Crystal record: K4Ag2PBi (Amm2)

K4Ag2PBi was derived from K4Ag2PSb (Amm2; itself made from K2AuSb by substitution) by replacing Sb by Bi.

The geometry is from PBEsol (GPAW, 550 eV cutoff) under symmetry constraints. Single-point runs followed with the hybrid HSE06@PBE (GPAW) and r2SCAN+D3(BJ) (VASP). Values from the machine-learned potential PET-MAD-S 1.6 follow a separate relaxation.

Computing times, on virtual CPUs of a shared server
Method | k-points | One run
PBEsol (GPAW) | 5×4×4 | 2.4 min on 2 CPUs
r2SCAN+D3(BJ) (VASP) | 5×4×4 | not given
HSE06@PBE (GPAW) | 3×3×3 | 2 min on 4 CPUs
PET-MAD-S 1.6 | n/a | under 1 s on 1 CPU
One run is the wall time to compute the 8-atom cell from scratch, at fixed geometry with those k-points, plus any analysis of its bands, orbitals and charges, which differs between methods.

The HSE06@PBE k-mesh misses a band edge, which was reached by a step of 0.10 eV along the PBEsol bands. Spin-orbit coupling is left out of the properties listed below, though the crystal holds Bi. The formation energy's elemental references include orthorhombic P.

The crystal is orthorhombic, Amm2 (No. 38), with a = 6.080 Å, b = 10.189 Å, c = 8.007 Å. Its sites are P 2a (0, 0, 0.264); K 4d (0, 0.3198, 0.132), 4e (1/2, 0.1653, 0.344); Ag 4c (0.239, 0, 0.021); Bi 2b (1/2, 0, 0.741).

Property | Method and value
Band gap (eV) | PBEsol gives 1.07, HSE06@PBE gives 1.70, r2SCAN+D3(BJ) gives 1.42
Formation energy (eV/atom) | PBEsol gives −0.319, PET-MAD-S 1.6 gives −0.437
Volume per atom (Å³) | PBEsol gives 31.00, PET-MAD-S 1.6 gives 31.93
Bulk modulus (GPa) | PET-MAD-S 1.6 gives 19
Harmonic-mean electron mass (m_e) | PBEsol gives 0.308
Harmonic-mean hole mass (m_e) | PBEsol gives 1.53

In PBEsol the gap is indirect; the valence edge is mainly P p, Bi p and Ag d.

At 0 K, PET-MAD-S 1.6 finds no imaginary vibration in a supercell of 64 atoms.